AgCuCr2Se4 (Cm)

The starting structure is that of CuCrSe2 (R3m), with half of the Cu replaced by Ag in one ordered arrangement.

Method
LDA: plane-wave DFT (VASP), gave the structure
MACE-MPA-0: machine-learned potential, relaxed for itself
r2SCAN: meta-GGA DFT (VASP), at the LDA geometry
PBE: plane-wave DFT (GPAW), at the LDA geometry

Computing times, on virtual CPUs of a shared server
Method | k-points | One run
LDA (VASP) | 7×7×4 | not given
PBE (GPAW) | 7×7×4 | 5.3 min on 4 CPUs
r2SCAN (VASP) | 7×7×4 | not given
MACE-MPA-0 | n/a | under 1 s on 1 CPU
One run is the wall time to compute the 8-atom cell from scratch, at fixed geometry with those k-points, plus any analysis of its bands, orbitals and charges, which differs between methods.

The spins were started parallel, and another order may lie lower.

Structure
The crystal is monoclinic (Cm). Its primitive cell in fractional coordinates:
a, b, c = 6.806, 6.806, 6.356 Å; α, β, γ = 98.98°, 98.98°, 31.09°
Cr 0.9973 0.9973 0.0057
Cr 0.5033 0.5033 0.4981
Cu 0.2875 0.2875 0.428
Se 0.1063 0.1063 0.3682
Se 0.3932 0.3932 0.1426
Se 0.5902 0.5902 0.8663
Se 0.8888 0.8888 0.6177
Ag 0.7774 0.7774 0.9213

Properties
Band gap (eV): LDA gives 0.03, r2SCAN gives 0.27, PBE gives 0.20
Formation energy (eV/atom): LDA gives −0.203, MACE-MPA-0 gives −0.356
Spin moment per atom (μB): LDA gives 0.75, r2SCAN gives 0.75, PBE gives 0.75
Volume per atom (Å³): LDA gives 18.75, MACE-MPA-0 gives 20.79
Bulk modulus (GPa): MACE-MPA-0 gives 67

The LDA gap is so narrow that the bands may be crossed or inverted.

Stability
At 0 K, MACE-MPA-0 finds no imaginary vibration in a supercell of 64 atoms.